Magnetic moments of LuNiB4 (Pbam)

The starting structure is Materials Project mp-865491.

VASP relaxed the atoms and the lattice in PBE, with PBE PAW potentials (B, Ni_pv, Lu_3), a 520 eV cutoff, Gaussian smearing of 0.1 eV and 5×3×8 k-points along the computed cell's own vectors. The spins are collinear and spin–orbit coupling is left out, so no moment has an orbital part. An atom's moment is the part within a sphere round it, so the atoms' moments needn't add up to the cell's.

Computing times, on virtual CPUs of a shared server
Method | k-points | Work | Runs | Total CPU time
PBE (VASP) | 5×3×8 | 1 cell of 24 atoms, relaxed | 4 | 3 h
A total includes any relaxation, mostly from another method's geometry, and further runs for band edges, spin states, other properties or references, whose cells and meshes can differ.

The PBE formation energy is against the pure elements, each relaxed by the same method, and has no fitted corrections. In a test on known compounds, such values lay typically 0.05 eV per atom from measured enthalpies, and over 0.18 in one case of ten. It doesn't show whether the crystal is stable against other compounds.

The crystal is orthorhombic, Pbam (No. 55), with a = 5.845 Å, b = 11.341 Å, c = 3.359 Å. These and the sites are of the conventional cell, and the computed one has 24 atoms.

Element | Site | Position | Spin moment in PBE (μB)
B | 4g | 0.3638, 0.0329, 0 | 0.00
B | 4g | 0.4786, 0.3078, 0 | 0.00
B | 4g | 0.2862, 0.1856, 0 | 0.00
B | 4g | 0.3861, 0.4522, 0 | 0.00
Ni | 4h | 0.1344, 0.0888, 1/2 | 0.00
Lu | 4h | 0.1272, 0.3497, 1/2 | 0.00

Property | Method and value
Net spin moment of the 24-atom cell | PBE gives 0.00 μB
Formation energy | PBE gives −0.567 eV/atom
Volume | PBE gives 9.28 Å³ per atom

In PBE the state given has no atom with a moment of 0.1 μB or more, and no gap or one of under 0.1 eV. Its spins started with sizes of 1.5 μB on Ni. The crystal was first relaxed from a start with parallel spins, and two other patterns of signs were then tried at that geometry. Both ended with much the same moments as the first. An order that wasn't tried may lie lower. The relaxation kept the symmetry of the atoms and their starting spins. Any distortions of under 0.02 Å were then averaged out.